Relaxed structures: SrHfO3

In SrHfO3, one Sr atom in 6 was replaced by Mg, Ag or Lu. All runs used one cell of 30 atoms, in which the atoms and the lattice relaxed.

SrHfO3 (I4/mcm), relaxed in PBEsol0:
{"group": "I4/mcm", "cell": {"a": 5.693, "c": 8.235}, "sites": [["Hf", "4c", 0, 0, 0], ["O", "4a", 0, 0, 0.25], ["O", "8h", 0.1937, 0.3063, 0.5], ["Sr", "4b", 0, 0.5, 0.25]]}

Mg substituting for Sr in SrHfO3 (I4/mcm), 1 in 6, relaxed in r2SCAN (doubtful: the cell's symmetry or starting geometry may have kept it from a lower structure):
{"group": "I-42m", "cell": {"a": 5.693, "c": 24.775}, "sites": [["Hf", "4d", 0, 0.5, 0.25], ["Hf", "8h", 0, 0.5, 0.0813], ["Mg", "2a", 0, 0, 0], ["O", "4c", 0, 0.5, 0], ["O", "8h", 0, 0.5, 0.1658], ["O", "8i", 0.1793, 0.1793, 0.0738], ["O", "8i", 0.1864, 0.1864, 0.4144], ["O", "8i", 0.1935, 0.1935, 0.7511], ["Sr", "2b", 0, 0, 0.5], ["Sr", "4e", 0, 0, 0.1638], ["Sr", "4e", 0, 0, 0.3318]]}

Mg substituting for Sr in SrHfO3 (I4/mcm), 1 in 6, relaxed in PBEsol (doubtful: the cell's symmetry or starting geometry may have kept it from a lower structure):
{"group": "I-42m", "cell": {"a": 5.666, "c": 24.714}, "sites": [["Hf", "4d", 0, 0.5, 0.25], ["Hf", "8h", 0, 0.5, 0.0814], ["Mg", "2a", 0, 0, 0], ["O", "4c", 0, 0.5, 0], ["O", "8h", 0, 0.5, 0.1659], ["O", "8i", 0.1779, 0.1779, 0.074], ["O", "8i", 0.1845, 0.1845, 0.4142], ["O", "8i", 0.1901, 0.1901, 0.7512], ["Sr", "2b", 0, 0, 0.5], ["Sr", "4e", 0, 0, 0.1639], ["Sr", "4e", 0, 0, 0.3318]]}

Mg substituting for Sr in SrHfO3 (I4/mcm), 1 in 6, relaxed in r2SCAN+D3(BJ)-ATM (doubtful: the cell's symmetry or starting geometry may have kept it from a lower structure):
{"group": "I-42m", "cell": {"a": 5.679, "c": 24.741}, "sites": [["Hf", "4d", 0, 0.5, 0.25], ["Hf", "8h", 0, 0.5, 0.0813], ["Mg", "2a", 0, 0, 0], ["O", "4c", 0, 0.5, 0], ["O", "8h", 0, 0.5, 0.1658], ["O", "8i", 0.1788, 0.1788, 0.0737], ["O", "8i", 0.1859, 0.1859, 0.4144], ["O", "8i", 0.1926, 0.1926, 0.7512], ["Sr", "2b", 0, 0, 0.5], ["Sr", "4e", 0, 0, 0.1637], ["Sr", "4e", 0, 0, 0.3318]]}

Mg substituting for Sr in SrHfO3 (I4/mcm), 1 in 6, relaxed in PBEsol0 (doubtful: the cell's symmetry or starting geometry may have kept it from a lower structure):
{"group": "I-42m", "cell": {"a": 5.646, "c": 24.598}, "sites": [["Hf", "4d", 0, 0.5, 0.25], ["Hf", "8h", 0, 0.5, 0.0814], ["Mg", "2a", 0, 0, 0], ["O", "4c", 0, 0.5, 0], ["O", "8h", 0, 0.5, 0.1659], ["O", "8i", 0.1783, 0.1783, 0.074], ["O", "8i", 0.1851, 0.1851, 0.4144], ["O", "8i", 0.1912, 0.1912, 0.7512], ["Sr", "2b", 0, 0, 0.5], ["Sr", "4e", 0, 0, 0.1639], ["Sr", "4e", 0, 0, 0.3318]]}

Mg substituting for Sr in SrHfO3 (I4/mcm), 1 in 6, relaxed in HSE06 (doubtful: the cell's symmetry or starting geometry may have kept it from a lower structure):
{"group": "I-42m", "cell": {"a": 5.697, "c": 24.75}, "sites": [["Hf", "4d", 0, 0.5, 0.25], ["Hf", "8h", 0, 0.5, 0.0813], ["Mg", "2a", 0, 0, 0], ["O", "4c", 0, 0.5, 0], ["O", "8h", 0, 0.5, 0.1658], ["O", "8i", 0.1794, 0.1794, 0.074], ["O", "8i", 0.1865, 0.1865, 0.4145], ["O", "8i", 0.1936, 0.1936, 0.751], ["Sr", "2b", 0, 0, 0.5], ["Sr", "4e", 0, 0, 0.1639], ["Sr", "4e", 0, 0, 0.3319]]}

Ag substituting for Sr in SrHfO3 (I4/mcm), 1 in 6, spin-polarized, relaxed in r2SCAN:
{"group": "I-42m", "cell": {"a": 5.725, "c": 24.875}, "sites": [["Ag", "2a", 0, 0, 0], ["Hf", "4d", 0, 0.5, 0.25], ["Hf", "8h", 0, 0.5, 0.0825], ["O", "4c", 0, 0.5, 0], ["O", "8h", 0, 0.5, 0.1665], ["O", "8i", 0.1904, 0.1904, 0.4152], ["O", "8i", 0.1936, 0.1936, 0.0835], ["O", "8i", 0.1959, 0.1959, 0.7501], ["Sr", "2b", 0, 0, 0.5], ["Sr", "4e", 0, 0, 0.1662], ["Sr", "4e", 0, 0, 0.3331]]}

Ag substituting for Sr in SrHfO3 (I4/mcm), 1 in 6, spin-polarized, relaxed in PBEsol:
{"group": "I-42m", "cell": {"a": 5.695, "c": 24.803}, "sites": [["Ag", "2a", 0, 0, 0], ["Hf", "4d", 0, 0.5, 0.25], ["Hf", "8h", 0, 0.5, 0.0823], ["O", "4c", 0, 0.5, 0], ["O", "8h", 0, 0.5, 0.1664], ["O", "8i", 0.1867, 0.1867, 0.415], ["O", "8i", 0.1892, 0.1892, 0.0831], ["O", "8i", 0.1924, 0.1924, 0.7501], ["Sr", "2b", 0, 0, 0.5], ["Sr", "4e", 0, 0, 0.1662], ["Sr", "4e", 0, 0, 0.333]]}

Ag substituting for Sr in SrHfO3 (I4/mcm), 1 in 6, spin-polarized, relaxed in r2SCAN+D3(BJ)-ATM:
{"group": "I-42m", "cell": {"a": 5.711, "c": 24.843}, "sites": [["Ag", "2a", 0, 0, 0], ["Hf", "4d", 0, 0.5, 0.25], ["Hf", "8h", 0, 0.5, 0.0825], ["O", "4c", 0, 0.5, 0], ["O", "8h", 0, 0.5, 0.1665], ["O", "8i", 0.1896, 0.1896, 0.4151], ["O", "8i", 0.1925, 0.1925, 0.0833], ["O", "8i", 0.1951, 0.1951, 0.7501], ["Sr", "2b", 0, 0, 0.5], ["Sr", "4e", 0, 0, 0.1662], ["Sr", "4e", 0, 0, 0.3331]]}

Ag substituting for Sr in SrHfO3 (I4/mcm), 1 in 6, spin-polarized, relaxed in PBEsol0:
{"group": "I-42m", "cell": {"a": 5.676, "c": 24.691}, "sites": [["Ag", "2a", 0, 0, 0], ["Hf", "4d", 0, 0.5, 0.25], ["Hf", "8h", 0, 0.5, 0.0824], ["O", "4c", 0, 0.5, 0], ["O", "8h", 0, 0.5, 0.1664], ["O", "8i", 0.1878, 0.1878, 0.4152], ["O", "8i", 0.1907, 0.1907, 0.0832], ["O", "8i", 0.1938, 0.1938, 0.7502], ["Sr", "2b", 0, 0, 0.5], ["Sr", "4e", 0, 0, 0.1663], ["Sr", "4e", 0, 0, 0.333]]}

Lu substituting for Sr in SrHfO3 (I4/mcm), 1 in 6, relaxed in r2SCAN (doubtful: the cell's symmetry or starting geometry may have kept it from a lower structure):
{"group": "I-42m", "cell": {"a": 5.702, "c": 24.88}, "sites": [["Hf", "4d", 0, 0.5, 0.25], ["Hf", "8h", 0, 0.5, 0.0824], ["Lu", "2a", 0, 0, 0], ["O", "4c", 0, 0.5, 0], ["O", "8h", 0, 0.5, 0.1655], ["O", "8i", 0.1776, 0.1776, 0.0736], ["O", "8i", 0.1877, 0.1877, 0.4162], ["O", "8i", 0.195, 0.195, 0.7505], ["Sr", "2b", 0, 0, 0.5], ["Sr", "4e", 0, 0, 0.1664], ["Sr", "4e", 0, 0, 0.3312]]}

Lu substituting for Sr in SrHfO3 (I4/mcm), 1 in 6, relaxed in PBEsol (doubtful: the cell's symmetry or starting geometry may have kept it from a lower structure):
{"group": "I-42m", "cell": {"a": 5.676, "c": 24.811}, "sites": [["Hf", "4d", 0, 0.5, 0.25], ["Hf", "8h", 0, 0.5, 0.0825], ["Lu", "2a", 0, 0, 0], ["O", "4c", 0, 0.5, 0], ["O", "8h", 0, 0.5, 0.1656], ["O", "8i", 0.1762, 0.1762, 0.0738], ["O", "8i", 0.1857, 0.1857, 0.4161], ["O", "8i", 0.1919, 0.1919, 0.7505], ["Sr", "2b", 0, 0, 0.5], ["Sr", "4e", 0, 0, 0.1665], ["Sr", "4e", 0, 0, 0.3312]]}

Lu substituting for Sr in SrHfO3 (I4/mcm), 1 in 6, relaxed in r2SCAN+D3(BJ)-ATM (doubtful: the cell's symmetry or starting geometry may have kept it from a lower structure):
{"group": "I-42m", "cell": {"a": 5.689, "c": 24.845}, "sites": [["Hf", "4d", 0, 0.5, 0.25], ["Hf", "8h", 0, 0.5, 0.0824], ["Lu", "2a", 0, 0, 0], ["O", "4c", 0, 0.5, 0], ["O", "8h", 0, 0.5, 0.1655], ["O", "8i", 0.1773, 0.1773, 0.0736], ["O", "8i", 0.1872, 0.1872, 0.4162], ["O", "8i", 0.1942, 0.1942, 0.7505], ["Sr", "2b", 0, 0, 0.5], ["Sr", "4e", 0, 0, 0.1664], ["Sr", "4e", 0, 0, 0.3312]]}

Lu substituting for Sr in SrHfO3 (I4/mcm), 1 in 6, relaxed in HSE06 (doubtful: the cell's symmetry or starting geometry may have kept it from a lower structure):
{"group": "I-42m", "cell": {"a": 5.706, "c": 24.896}, "sites": [["Hf", "4d", 0, 0.5, 0.25], ["Hf", "8h", 0, 0.5, 0.0825], ["Lu", "2a", 0, 0, 0], ["O", "4c", 0, 0.5, 0], ["O", "8h", 0, 0.5, 0.1657], ["O", "8i", 0.1773, 0.1773, 0.0753], ["O", "8i", 0.1866, 0.1866, 0.4156], ["O", "8i", 0.1951, 0.1951, 0.7506], ["Sr", "2b", 0, 0, 0.5], ["Sr", "4e", 0, 0, 0.1664], ["Sr", "4e", 0, 0, 0.3312]]}
